Relaxed structures: Al4BAs3Sb2

Hydrostatic pressure was applied to Al4BAs3Sb2. The atoms and the lattice relaxed at each pressure.

Al4BAs3Sb2 (R3m), relaxed in HSE06:
{"group": "R3m", "cell": {"a": 4.043, "c": 50.017}, "sites": [["Al", "3a", 0, 0, 0.2049], ["Al", "3a", 0, 0, 0.399], ["Al", "3a", 0, 0, 0.8064], ["Al", "3a", 0, 0, 0.9915], ["As", "3a", 0, 0, 0.2542], ["As", "3a", 0, 0, 0.6418], ["As", "3a", 0, 0, 0.8555], ["B", "3a", 0, 0, 0.6005], ["Sb", "3a", 0, 0, 0.0444], ["Sb", "3a", 0, 0, 0.4518]]}

Al4BAs3Sb2 (R3m), at 0.5 GPa, relaxed in r2SCAN:
{"group": "R3m", "cell": {"a": 4.04, "c": 49.937}, "sites": [["Al", "3a", 0, 0, 0.0088], ["Al", "3a", 0, 0, 0.1932], ["Al", "3a", 0, 0, 0.6009], ["Al", "3a", 0, 0, 0.7949], ["As", "3a", 0, 0, 0.1443], ["As", "3a", 0, 0, 0.3583], ["As", "3a", 0, 0, 0.7458], ["B", "3a", 0, 0, 0.3998], ["Sb", "3a", 0, 0, 0.5482], ["Sb", "3a", 0, 0, 0.9558]]}

Al4BAs3Sb2 (R3m), at 0.5 GPa, relaxed in PBEsol:
{"group": "R3m", "cell": {"a": 4.021, "c": 49.911}, "sites": [["Al", "3a", 0, 0, 0.0089], ["Al", "3a", 0, 0, 0.1931], ["Al", "3a", 0, 0, 0.6009], ["Al", "3a", 0, 0, 0.7947], ["As", "3a", 0, 0, 0.1442], ["As", "3a", 0, 0, 0.3586], ["As", "3a", 0, 0, 0.7455], ["B", "3a", 0, 0, 0.4], ["Sb", "3a", 0, 0, 0.5483], ["Sb", "3a", 0, 0, 0.956]]}

Al4BAs3Sb2 (R3m), at 0.5 GPa, relaxed in HSE06:
{"group": "R3m", "cell": {"a": 4.032, "c": 49.926}, "sites": [["Al", "3a", 0, 0, 0.0085], ["Al", "3a", 0, 0, 0.1935], ["Al", "3a", 0, 0, 0.6009], ["Al", "3a", 0, 0, 0.7951], ["As", "3a", 0, 0, 0.1445], ["As", "3a", 0, 0, 0.3582], ["As", "3a", 0, 0, 0.7458], ["B", "3a", 0, 0, 0.3996], ["Sb", "3a", 0, 0, 0.5482], ["Sb", "3a", 0, 0, 0.9557]]}

Al4BAs3Sb2 (R3m), at 1 GPa, relaxed in r2SCAN:
{"group": "R3m", "cell": {"a": 4.03, "c": 49.846}, "sites": [["Al", "3a", 0, 0, 0.2051], ["Al", "3a", 0, 0, 0.3991], ["Al", "3a", 0, 0, 0.8069], ["Al", "3a", 0, 0, 0.9912], ["As", "3a", 0, 0, 0.2542], ["As", "3a", 0, 0, 0.6417], ["As", "3a", 0, 0, 0.8557], ["B", "3a", 0, 0, 0.6001], ["Sb", "3a", 0, 0, 0.0442], ["Sb", "3a", 0, 0, 0.4518]]}

Al4BAs3Sb2 (R3m), at 1 GPa, relaxed in PBEsol:
{"group": "R3m", "cell": {"a": 4.01, "c": 49.82}, "sites": [["Al", "3a", 0, 0, 0.2053], ["Al", "3a", 0, 0, 0.3992], ["Al", "3a", 0, 0, 0.807], ["Al", "3a", 0, 0, 0.9911], ["As", "3a", 0, 0, 0.2545], ["As", "3a", 0, 0, 0.6414], ["As", "3a", 0, 0, 0.8558], ["B", "3a", 0, 0, 0.6], ["Sb", "3a", 0, 0, 0.0439], ["Sb", "3a", 0, 0, 0.4517]]}

Al4BAs3Sb2 (R3m), at 1 GPa, relaxed in HSE06:
{"group": "R3m", "cell": {"a": 4.022, "c": 49.837}, "sites": [["Al", "3a", 0, 0, 0.2049], ["Al", "3a", 0, 0, 0.3991], ["Al", "3a", 0, 0, 0.8065], ["Al", "3a", 0, 0, 0.9915], ["As", "3a", 0, 0, 0.2542], ["As", "3a", 0, 0, 0.6417], ["As", "3a", 0, 0, 0.8556], ["B", "3a", 0, 0, 0.6004], ["Sb", "3a", 0, 0, 0.0443], ["Sb", "3a", 0, 0, 0.4517]]}

Al4BAs3Sb2 (R3m), at 2 GPa, relaxed in r2SCAN:
{"group": "R3m", "cell": {"a": 4.009, "c": 49.675}, "sites": [["Al", "3a", 0, 0, 0.0088], ["Al", "3a", 0, 0, 0.1931], ["Al", "3a", 0, 0, 0.6008], ["Al", "3a", 0, 0, 0.7949], ["As", "3a", 0, 0, 0.1442], ["As", "3a", 0, 0, 0.3583], ["As", "3a", 0, 0, 0.7457], ["B", "3a", 0, 0, 0.3999], ["Sb", "3a", 0, 0, 0.5482], ["Sb", "3a", 0, 0, 0.9559]]}

Al4BAs3Sb2 (R3m), at 2 GPa, relaxed in PBEsol:
{"group": "R3m", "cell": {"a": 3.989, "c": 49.65}, "sites": [["Al", "3a", 0, 0, 0.0089], ["Al", "3a", 0, 0, 0.1929], ["Al", "3a", 0, 0, 0.6008], ["Al", "3a", 0, 0, 0.7946], ["As", "3a", 0, 0, 0.1441], ["As", "3a", 0, 0, 0.3586], ["As", "3a", 0, 0, 0.7455], ["B", "3a", 0, 0, 0.4001], ["Sb", "3a", 0, 0, 0.5484], ["Sb", "3a", 0, 0, 0.9561]]}

Al4BAs3Sb2 (R3m), at 2 GPa, relaxed in HSE06:
{"group": "R3m", "cell": {"a": 4.001, "c": 49.669}, "sites": [["Al", "3a", 0, 0, 0.205], ["Al", "3a", 0, 0, 0.3991], ["Al", "3a", 0, 0, 0.8066], ["Al", "3a", 0, 0, 0.9915], ["As", "3a", 0, 0, 0.2542], ["As", "3a", 0, 0, 0.6417], ["As", "3a", 0, 0, 0.8556], ["B", "3a", 0, 0, 0.6003], ["Sb", "3a", 0, 0, 0.0442], ["Sb", "3a", 0, 0, 0.4517]]}
